Crystal record: Hf6GeBi2 (P-6)

This crystal was modelled from Zr6GeBi2 (P-62m) by rearranging the Ge and Bi atoms into a pattern of space group P-6, then replacing Zr by Hf.

We optimised the atoms and lattice with plane-wave r2SCAN in VASP, keeping the symmetry. We then ran TPSS (VASP) on the result. For comparison we relaxed it with PBEsol (GPAW) and the machine-learned potential PET-MAD-S 1.6.

Computing times, on virtual CPUs of a shared Intel Xeon server
Method | k-points | One run
r2SCAN (VASP) | 5×5×9 | not given
r2SCAN (GPAW) | 5×5×9 | 12 min on 8 CPUs
PBEsol (GPAW) | 5×5×9 | 2.2 min on 4 CPUs
TPSS (VASP) | 5×5×9 | not given
PET-MAD-S 1.6 | n/a | under 1 s on 1 CPU
One run is the wall time to compute the 9-atom cell from scratch, at fixed geometry with those k-points, plus any analysis of its bands, orbitals and charges, which differs between methods.

The density of states is a broadened average over interpolated bands, and can be 20% or more from the value at the Fermi level itself.

The crystal is hexagonal (P-6). Its primitive cell in POSCAR format:
Hf6GeBi2
1.0
7.7965 0 0
-3.8982 6.752 0
0 0 3.7511
Bi Hf Ge
2 6 1
Direct
0 0 0
0.6667 0.3333 0.5
0.3892 0.9606 0
0.5714 0.6108 0
0.0394 0.4286 0
0.7184 0.9874 0.5
0.269 0.2816 0.5
0.0126 0.731 0.5
0.3333 0.6667 0.5

Property | r2SCAN | PBEsol | PET-MAD-S 1.6 | TPSS
Formation energy (eV/atom) | −0.256 | −0.284 | −0.285 | n/a
Volume per atom (Å³) | 21.94 | 21.59 | 22.05 | n/a
Bulk modulus (GPa) | n/a | n/a | 109 | n/a
Density of states within 0.4 eV of E_F (states/eV per atom) | 0.62 | 0.67 | n/a | 0.67

It has no band gap in r2SCAN, and the states at the Fermi level are mainly Hf d. GAM in the program VASP disagrees on the formation energy, giving −0.103 eV/atom.

At 0 K, PET-MAD-S 1.6 finds no imaginary vibration in a supercell of 18 atoms.